Relaxed structures: ScInO3

The amount of Ti in ScInO3 was varied, by putting it in place of one Sc atom in cells of 40 and 20 atoms. In each cell the atoms and the lattice relaxed.

ScInO3 (R-3), relaxed in PBE (VASP):
{"group": "R-3", "cell": {"a": 5.474, "c": 14.58}, "sites": [["In", "6c", 0, 0, 0.3581], ["O", "18f", 0.0093, 0.3036, 0.7523], ["Sc", "6c", 0, 0, 0.1455]]}

Ti substituting for Sc in ScInO3 (R-3), 12.5% Ti, relaxed in PBE (VASP):
{"group": "R3", "cell": {"a": 10.935, "c": 14.6}, "sites": [["In", "3a", 0, 0, 0.3613], ["In", "3a", 0, 0, 0.6414], ["In", "9b", 0.1668, 0.3349, 0.9728], ["In", "9b", 0.1668, 0.335, 0.6922], ["O", "9b", 0.0051, 0.6517, 0.248], ["O", "9b", 0.0056, 0.1475, 0.246], ["O", "9b", 0.0137, 0.1866, 0.5802], ["O", "9b", 0.0166, 0.8493, 0.0899], ["O", "9b", 0.0223, 0.3398, 0.0844], ["O", "9b", 0.1519, 0.1478, 0.7526], ["O", "9b", 0.1583, 0.6827, 0.0848], ["O", "9b", 0.1715, 0.4851, 0.5808], ["Sc", "3a", 0, 0, 0.8541], ["Sc", "9b", 0.0012, 0.5003, 0.854], ["Sc", "9b", 0.1667, 0.3337, 0.4792], ["Ti", "3a", 0, 0, 0.1482]]}

Ti substituting for Sc in ScInO3 (R-3), 25% Ti, spin-polarized, relaxed in PBE (VASP):
20
Lattice="-5.4514 0 0 2.7257 -4.7211 0 2.7257 -1.5737 9.755" pbc="T T T"
In -2.726 -1.574 0.379
O 0.835 -4.506 1.284
O -1.594 -3.191 1.284
O 0.759 -1.745 1.284
Sc 2.726 -4.721 2.137
Ti 0 -3.147 2.705
O -1.066 -4.537 3.583
O 1.737 -3.375 3.583
O -0.671 -1.529 3.583
In -2.726 -1.574 4.471
In 2.726 -4.721 5.275
O 0.773 -4.857 6.137
O -1.867 -2.962 6.137
O 1.095 -1.623 6.137
Sc 0 -3.147 7.016
Sc -2.726 -1.574 7.611
O -0.76 -4.588 8.524
O 1.627 -3.086 8.524
O -0.867 -1.769 8.524
In 2.726 -4.721 9.371
